Relaxed structures: Pt6In8Si

In Pt6In8Si, a fraction x of the In atoms was replaced by Al. Every composition used one cell of 15 atoms with 8 of these sites, and the atoms and the lattice relaxed.

Pt6In8Si (R-3), relaxed in r2SCAN+SOC (our DFT code):
{"group": "R-3", "cell": {"a": 7.733, "c": 16.901}, "sites": [["In", "6c", 0, 0, 0.3359], ["In", "18f", 0.0081, 0.3553, 0.8825], ["Pt", "18f", 0.0042, 0.3059, 0.0534], ["Si", "3a", 0, 0, 0]]}

Pt6In8Si (R-3), relaxed in MS-B86bl (VASP):
{"group": "R-3", "cell": {"a": 7.733, "c": 16.857}, "sites": [["In", "6c", 0, 0, 0.3358], ["In", "18f", 0.0083, 0.3554, 0.8826], ["Pt", "18f", 0.0042, 0.3057, 0.0527], ["Si", "3a", 0, 0, 0]]}

Pt6In8Si (R-3), relaxed in AM05 (SIESTA):
{"group": "R-3", "cell": {"a": 7.725, "c": 16.9}, "sites": [["In", "6c", 0, 0, 0.3363], ["In", "18f", 0.0093, 0.3574, 0.8817], ["Pt", "18f", 0.0043, 0.3047, 0.0521], ["Si", "3a", 0, 0, 0]]}

Pt6Al3In5Si (R3), relaxed in PBEsol (our DFT code):
{"group": "R3", "cell": {"a": 7.597, "c": 16.295}, "sites": [["Al", "9b", 0.0066, 0.6732, 0.7828], ["In", "3a", 0, 0, 0.3411], ["In", "3a", 0, 0, 0.6751], ["In", "9b", 0.0165, 0.3361, 0.2142], ["Pt", "9b", 0.0022, 0.3044, 0.054], ["Pt", "9b", 0.023, 0.6672, 0.6098], ["Si", "3a", 0, 0, 0.0014]]}

Pt6Al3In5Si (R3), relaxed in HSE06 (our DFT code):
{"group": "R3", "cell": {"a": 7.637, "c": 16.279}, "sites": [["Al", "9b", 0.0118, 0.6723, 0.783], ["In", "3a", 0, 0, 0.3411], ["In", "3a", 0, 0, 0.6763], ["In", "9b", 0.0149, 0.3384, 0.2137], ["Pt", "9b", 0, 0.6872, 0.9435], ["Pt", "9b", 0.0019, 0.3026, 0.053], ["Si", "3a", 0, 0, 0.0029]]}

Pt6Al5In3Si (R3), relaxed in PBEsol (our DFT code):
{"group": "R3", "cell": {"a": 7.364, "c": 16.333}, "sites": [["Al", "3a", 0, 0, 0.3295], ["Al", "3a", 0, 0, 0.6607], ["Al", "9b", 0.0048, 0.3436, 0.8857], ["In", "9b", 0.012, 0.6758, 0.4542], ["Pt", "9b", 0.0016, 0.324, 0.0501], ["Pt", "9b", 0.0079, 0.6674, 0.6149], ["Si", "3a", 0, 0, 0.9953]]}

Pt6Al5In3Si (R3), relaxed in r2SCAN+SOC (our DFT code):
{"group": "R3", "cell": {"a": 7.38, "c": 16.355}, "sites": [["Al", "3a", 0, 0, 0.3289], ["Al", "3a", 0, 0, 0.6602], ["Al", "9b", 0.0046, 0.3432, 0.8862], ["In", "9b", 0.0114, 0.6755, 0.4541], ["Pt", "9b", 0.0015, 0.3244, 0.0505], ["Pt", "9b", 0.0081, 0.6674, 0.6147], ["Si", "3a", 0, 0, 0.9943]]}

Pt6Al5In3Si (R3), relaxed in MS-B86bl (VASP):
{"group": "R3", "cell": {"a": 7.385, "c": 16.358}, "sites": [["Al", "3a", 0, 0, 0.33], ["Al", "3a", 0, 0, 0.6614], ["Al", "9b", 0.0046, 0.3429, 0.886], ["In", "9b", 0.0113, 0.6755, 0.454], ["Pt", "9b", 0.0014, 0.3238, 0.0494], ["Pt", "9b", 0.0083, 0.6674, 0.615], ["Si", "3a", 0, 0, 0.9954]]}

Pt6Al5In3Si (R3), relaxed in HSE06 (our DFT code):
{"group": "R3", "cell": {"a": 7.379, "c": 16.349}, "sites": [["Al", "3a", 0, 0, 0.3292], ["Al", "3a", 0, 0, 0.6603], ["Al", "9b", 0.0048, 0.3433, 0.886], ["In", "9b", 0.0115, 0.6755, 0.4543], ["Pt", "9b", 0.0015, 0.3244, 0.0496], ["Pt", "9b", 0.008, 0.6674, 0.6152], ["Si", "3a", 0, 0, 0.995]]}

Pt6Al5In3Si (R3), relaxed in AM05 (SIESTA):
{"group": "R3", "cell": {"a": 7.37, "c": 16.381}, "sites": [["Al", "3a", 0, 0, 0.3296], ["Al", "3a", 0, 0, 0.6611], ["Al", "9b", 0.0049, 0.344, 0.8854], ["In", "9b", 0.0123, 0.676, 0.4547], ["Pt", "9b", 0.0017, 0.3239, 0.0491], ["Pt", "9b", 0.0084, 0.6675, 0.6155], ["Si", "3a", 0, 0, 0.9952]]}

Pt6Al7InSi (P1), relaxed in PBEsol (our DFT code):
15
Lattice="3.6451 2.1172 5.2783 -3.6308 2.1083 5.2721 -0.0006 -4.216 5.2715" pbc="T T T"
Al 0.019 -0.016 5.25
Pt -1.263 -2.125 6.131
Pt -1.227 2.019 6.133
Pt 2.524 0.142 6.157
Al -2.396 -0.048 7.137
In 1.268 -2.057 7.179
Al 1.169 2.14 7.153
Al -1.202 -2.132 8.686
Al 2.439 0.1 8.697
Al -1.231 2.038 8.697
Pt -2.447 -0.068 9.644
Pt 1.188 2.156 9.654
Pt 1.26 -2.103 9.795
Al -0.01 0.013 10.5
Si 0.021 0.017 15.761

Pt6Al7InSi (P1), relaxed in HSE06 (our DFT code):
15
Lattice="3.6504 2.1168 5.2736 -3.6396 2.1127 5.2678 0.0018 -4.2215 5.2676" pbc="T T T"
Al 0.016 -0.011 5.246
Pt -1.266 -2.119 6.121
Pt 2.529 0.132 6.144
Pt -1.234 2.022 6.121
Al -2.404 -0.046 7.135
Al 1.171 2.139 7.147
In 1.268 -2.065 7.182
Al -1.212 -2.131 8.678
Al 2.449 0.103 8.688
Al -1.231 2.035 8.686
Pt -2.452 -0.065 9.65
Pt 1.188 2.158 9.648
Pt 1.268 -2.109 9.798
Al -0.005 0.009 10.49
Si 0.016 0.011 15.738

Pt6Al8Si (R-3), relaxed in r2SCAN+SOC (our DFT code):
{"group": "R-3", "cell": {"a": 7.246, "c": 15.6}, "sites": [["Al", "6c", 0, 0, 0.3338], ["Al", "18f", 0.0022, 0.3407, 0.8818], ["Pt", "18f", 0.0009, 0.3268, 0.0552], ["Si", "3a", 0, 0, 0]]}

Pt6Al8Si (R-3), relaxed in MS-B86bl (VASP):
{"group": "R-3", "cell": {"a": 7.265, "c": 15.619}, "sites": [["Al", "6c", 0, 0, 0.3337], ["Al", "18f", 0.0021, 0.3403, 0.8821], ["Pt", "18f", 0.0009, 0.3265, 0.0545], ["Si", "3a", 0, 0, 0]]}

Pt6Al8Si (R-3), relaxed in AM05 (SIESTA):
{"group": "R-3", "cell": {"a": 7.248, "c": 15.637}, "sites": [["Al", "6c", 0, 0, 0.3336], ["Al", "18f", 0.0025, 0.3414, 0.8816], ["Pt", "18f", 0.001, 0.3263, 0.0545], ["Si", "3a", 0, 0, 0]]}
